Relaxed structures: C6H8O4

Hydrostatic pressure was applied to C6H8O4. The atoms and the lattice relaxed at each pressure.

C6H8O4 (P1), at 1 GPa, relaxed in r2SCAN+D3(BJ) (our DFT code) (doubtful):
18
Lattice="-4.2883 0.0144 -0.0047 -0.4876 0.9141 4.3608 -1.792 7.8909 -0.01" pbc="T T T"
C -0.449 0.27 0.003
H -2.465 2.179 0.153
O -4.979 3.216 0.196
O -4.221 5.315 0.213
H -3.704 6.942 0.488
H -4.008 0.844 0.582
O -3.224 7.685 0.899
H -2.201 0.761 1.992
H -3.331 3.996 2.005
H -2.139 6.343 2.297
O -2.597 1.412 2.617
H -0.725 2.325 2.581
C -2.613 4.274 2.76
C -2.01 5.457 2.898
C -1.53 2.063 3.276
C -2.146 3.35 3.82
H -2.209 8.237 3.884
C -5.417 5.395 4.049

C6H8O4 (P1), at 1 GPa, relaxed in rVV10 (our DFT code):
18
Lattice="-4.2901 -0.0153 -0.0341 -0.4516 0.9189 4.367 -1.7381 7.9228 -0.0167" pbc="T T T"
H -2.473 2.173 0.148
O -4.973 3.184 0.187
O -4.222 5.309 0.245
H -3.976 0.799 0.518
H -3.625 6.918 0.462
O -3.13 7.666 0.876
H -2.168 0.741 1.962
H -3.298 4.049 2
H -2.109 6.399 2.34
O -2.57 1.413 2.579
H -0.684 2.344 2.552
C -2.577 4.309 2.769
C -1.976 5.499 2.934
C -1.488 2.069 3.254
C -2.114 3.355 3.816
H -2.081 8.264 3.825
C -5.382 5.393 4.061
C -0.872 1.172 4.33

C6H8O4 (P1), at 1 GPa, relaxed in HSE06+D3 (VASP):
18
Lattice="-4.3274 0.0126 -0.0199 -0.4763 0.9111 4.3849 -1.8052 7.8567 -0.0145" pbc="T T T"
H -2.493 2.167 0.127
O -5.049 3.196 0.172
O -4.292 5.289 0.221
H -3.716 6.88 0.486
H -4.062 0.844 0.55
O -3.235 7.632 0.882
H -2.186 0.743 1.992
H -3.331 4.001 2.013
H -2.146 6.341 2.336
O -2.582 1.398 2.61
H -0.719 2.321 2.606
C -2.614 4.269 2.774
C -2.018 5.449 2.928
C -1.533 2.051 3.288
C -2.154 3.334 3.828
H -2.21 8.207 3.887
C -5.472 5.368 4.067
C -0.938 1.176 4.374

C6H8O4 (P1), at 2 GPa, relaxed in r2SCAN+D3(BJ) (our DFT code) (doubtful):
18
Lattice="-4.2173 0.1709 -0.0938 -0.4222 1.0749 4.211 -2.0614 8.0031 0.2113" pbc="T T T"
C -0.57 0.28 0.083
O -4.893 3.416 0.12
O -4.147 5.52 0.126
H -2.471 2.271 0.234
H -4.031 0.979 0.567
H -4.076 7.088 0.789
O -3.642 7.859 1.198
H -3.322 4.205 1.934
H -2.29 0.901 2.007
H -2.161 6.568 2.237
O -2.643 1.646 2.547
H -0.726 2.46 2.499
C -2.585 4.483 2.67
C -1.988 5.668 2.803
C -1.542 2.248 3.196
C -2.1 3.563 3.723
C -5.291 5.758 3.834
H -2.58 8.489 4.044

C6H8O4 (P1), at 2 GPa, relaxed in rVV10 (our DFT code):
18
Lattice="-4.215 -0.0356 -0.0529 -0.4191 0.9056 4.3028 -1.6697 7.8844 -0.0379" pbc="T T T"
H -2.437 2.165 0.161
O -4.866 3.157 0.172
O -4.131 5.285 0.227
H -3.523 6.86 0.426
H -3.87 0.762 0.496
O -3.025 7.605 0.844
H -2.12 0.713 1.918
H -3.236 4.012 1.945
H -2.052 6.368 2.273
O -2.516 1.399 2.526
H -0.629 2.322 2.487
C -2.516 4.279 2.712
C -1.917 5.471 2.87
C -1.427 2.048 3.195
H -1.95 8.205 3.724
C -2.049 3.331 3.761
C -5.253 5.351 3.978
C -0.808 1.145 4.258

C6H8O4 (P1), at 2 GPa, relaxed in HSE06+D3 (VASP):
18
Lattice="-4.2304 0.0295 -0.0836 -0.4048 0.9744 4.3467 -1.8049 7.8174 0.0918" pbc="T T T"
C -0.494 0.236 0.003
H -2.494 2.167 0.116
O -4.938 3.174 0.143
O -4.155 5.251 0.238
H -3.981 0.813 0.496
H -3.735 6.819 0.619
O -3.282 7.596 1
H -2.162 0.781 1.981
H -3.192 4.093 1.967
H -1.997 6.413 2.361
O -2.532 1.469 2.581
H -0.649 2.342 2.578
C -2.489 4.337 2.747
C -1.883 5.508 2.934
C -1.469 2.093 3.258
C -2.067 3.384 3.797
C -5.266 5.413 4.022
H -2.193 8.183 3.977

C6H8O4 (P1), at 3 GPa, relaxed in r2SCAN+D3(BJ) (our DFT code) (doubtful):
18
Lattice="-4.1922 -0.14 0.0174 -0.4635 0.7031 4.1858 -1.4558 7.6656 -0.3281" pbc="T T T"
H -3.165 6.615 -0.002
H -2.348 2.082 0.182
O -4.807 3.029 0.183
O -4.108 5.146 0.156
H -3.763 0.682 0.535
O -2.624 7.285 0.454
H -2.024 0.506 1.794
H -3.297 3.664 1.867
H -2.111 6.023 2.048
H -0.628 2.144 2.346
O -2.448 1.139 2.424
C -2.565 3.972 2.594
C -1.978 5.166 2.687
C -1.392 1.827 3.062
H -5.771 7.718 3.254
C -2.042 3.074 3.646
C -5.264 4.991 3.84
C -0.713 0.943 4.085

C6H8O4 (P1), at 3 GPa, relaxed in rVV10 (our DFT code):
18
Lattice="-4.1925 -0.1273 -0.0078 -0.442 0.7508 4.2073 -1.4838 7.755 -0.2681" pbc="T T T"
H -3.216 6.683 0.081
H -2.374 2.11 0.184
O -4.81 3.065 0.184
O -4.112 5.206 0.179
H -3.765 0.689 0.514
O -2.669 7.367 0.537
H -2.03 0.539 1.807
H -3.28 3.765 1.875
H -2.09 6.134 2.092
O -2.455 1.201 2.425
H -0.609 2.202 2.364
C -2.548 4.063 2.616
C -1.957 5.263 2.727
C -1.382 1.887 3.082
H -5.796 7.854 3.306
C -2.036 3.143 3.668
C -5.248 5.093 3.865
C -0.704 0.987 4.108

C6H8O4 (P1), at 4 GPa, relaxed in rVV10 (our DFT code):
18
Lattice="-4.1689 -0.1602 -0.0055 -0.433 0.6944 4.1422 -1.4076 7.677 -0.3534" pbc="T T T"
H -3.097 6.577 -0.052
H -2.344 2.083 0.195
O -4.764 3.016 0.178
O -4.073 5.159 0.162
O -2.532 7.239 0.412
H -3.707 0.643 0.495
H -1.991 0.468 1.742
H -3.273 3.68 1.828
H -2.079 6.047 2.018
H -0.588 2.15 2.287
O -2.423 1.131 2.357
C -2.534 3.982 2.56
C -1.945 5.183 2.66
C -1.351 1.821 3.009
H -5.633 7.697 3.11
C -2.008 3.067 3.607
C -5.201 4.987 3.79
C -0.653 0.917 4.014
